Tetragonal Mg3AuAg2 from first principles

The starting structure is a calculated one from the Alexandria database (agm003434205).

Our DFT code relaxed the cell in r2SCAN, with our DFT code's soft PAW datasets, plane waves to 500 eV, Gaussian smearing of 0.1 eV. A copy was also relaxed with the hybrid HSE06 (our DFT code).

Computing times, on virtual CPUs of a shared AMD EPYC server
Method | k-points | One run
r2SCAN (our DFT code) | 11×11×4 | 45 s on 1 CPU
r2SCAN+SOC (our DFT code) | 11×11×4 | 1.8 min on 2 CPUs
MS-PBEl (VASP) | 11×11×4 | not given
HSE06 (our DFT code) | 9×9×3 | 43 s on 4 CPUs
One run is the wall time to compute the 6-atom cell from scratch, at fixed geometry with those k-points, plus any analysis of its bands, orbitals and charges, which differs between methods.

The plasma energy is the unscreened one, from the bands' slopes on the Fermi surface, which was sampled on a fine grid of its own, and not on the k-mesh. It is not the plasmon's energy, which is shifted by transitions between bands. Among metals that have been measured, Drude fits to optical data mostly come within 10% of such values for simple and noble metals. They are up to about 40% lower for transition metals and their compounds, and lower still for strongly correlated ones. The mean over directions is a root mean square. Spin-orbit coupling can matter with Au: in tests on metals with 5d elements, it lowered the plasma energy by 5% typically and 17% at most. The resistivity is only the part that phonons cause in a perfect, ordered crystal, by the Boltzmann equation with harmonic phonons and no thermal expansion. In tests, half of 74 compounds measured 1.1 to 2 times r2SCAN's value, or 1.2 to 2.1 times PBEsol's, in part from their defects. A quarter measured more, carbides often several times as much, and a few about a third less than was computed. Spin-orbit coupling is left out, and can matter with Au: in tests with Ta, W, Re, Ir and Pt, leaving it out put the resistivity 4 to 36% low. The mean over directions is the inverse of the mean conductivity, and is near a polycrystal's value. HSE06 tends to make a metal's bands too wide and its moments too large, so a GGA is often nearer to measurement.

Tetragonal, P4/mmm (No. 123), with a = 3.326 Å, c = 9.673 Å
Mg 1a (0, 0, 0), 2g (0, 0, 0.338)
Ag 2h (1/2, 1/2, 0.168)
Au 1d (1/2, 1/2, 1/2)

Method | Formation energy (eV/atom) | Volume per atom (Å³) | Resistivity from phonons at 300 K (mean over directions), in μΩ cm | Drude plasma energy (mean over directions), in eV
r2SCAN | −0.348 | 17.84 | 5.13 | 8.01
HSE06 | −0.350 | 18.23 | n/a | n/a

It has no band gap in r2SCAN. It has none in HSE06 either.

At 0 K, r2SCAN finds no imaginary vibration in a supercell of 192 atoms.